Relaxed structures: Co4Pt3Pd

The amount of Fe in Co4Pt3Pd was varied, by putting it in place of one Pt atom (site 2 of 2) in cells of 32 and 16 atoms. In each cell the atoms and the lattice relaxed.

Co4Pt3Pd (P4/mmm), spin-polarized, relaxed in r2SCAN:
{"group": "P4/mmm", "cell": {"a": 2.67, "c": 14.93}, "sites": [["Co", "2g", 0, 0, 0.1252], ["Co", "2g", 0, 0, 0.375], ["Pd", "1d", 0.5, 0.5, 0.5], ["Pt", "1c", 0.5, 0.5, 0], ["Pt", "2h", 0.5, 0.5, 0.2506]]}

Fe substituting for Pt (site 2 of 2) in Co4Pt3Pd (P4/mmm), 8.33% Fe, spin-polarized, relaxed in r2SCAN:
{"group": "I4mm", "cell": {"a": 5.336, "c": 29.705}, "sites": [["Co", "8c", 0.2334, 0.2334, 0.4363], ["Co", "8c", 0.2388, 0.2388, 0.3137], ["Co", "8c", 0.2428, 0.2428, 0.062], ["Co", "8c", 0.2441, 0.2441, 0.6877], ["Fe", "2a", 0, 0, 0.3756], ["Pd", "2a", 0, 0, 0.5017], ["Pd", "2a", 0, 0, 0.9961], ["Pd", "4b", 0, 0.5, 0.4992], ["Pt", "2a", 0, 0, 0.1268], ["Pt", "2a", 0, 0, 0.249], ["Pt", "2a", 0, 0, 0.6225], ["Pt", "2a", 0, 0, 0.7529], ["Pt", "2a", 0, 0, 0.8767], ["Pt", "4b", 0, 0.5, 0.1246], ["Pt", "4b", 0, 0.5, 0.2507], ["Pt", "4b", 0, 0.5, 0.3754]]}

Fe substituting for Pt (site 2 of 2) in Co4Pt3Pd (P4/mmm), 16.7% Fe, spin-polarized, relaxed in r2SCAN:
16
Lattice="-2.667 2.667 0 -2.667 -2.667 0 2.667 0 14.7562" pbc="T T T"
Pt -1.333 -1.333 0.045
Pt -1.333 1.333 0.062
Co -2.667 0 1.916
Co 0 0 1.916
Fe -1.333 -1.333 3.68
Pt -1.333 1.333 3.703
Co -2.667 0 5.468
Co 0 0 5.468
Pd -1.333 -1.333 7.331
Pd -1.333 1.333 7.321
Co -2.667 0 9.194
Co 0 0 9.194
Pt -1.333 -1.333 11.068
Pt -1.333 1.333 11.052
Co -2.667 0 12.937
Co 0 0 12.937
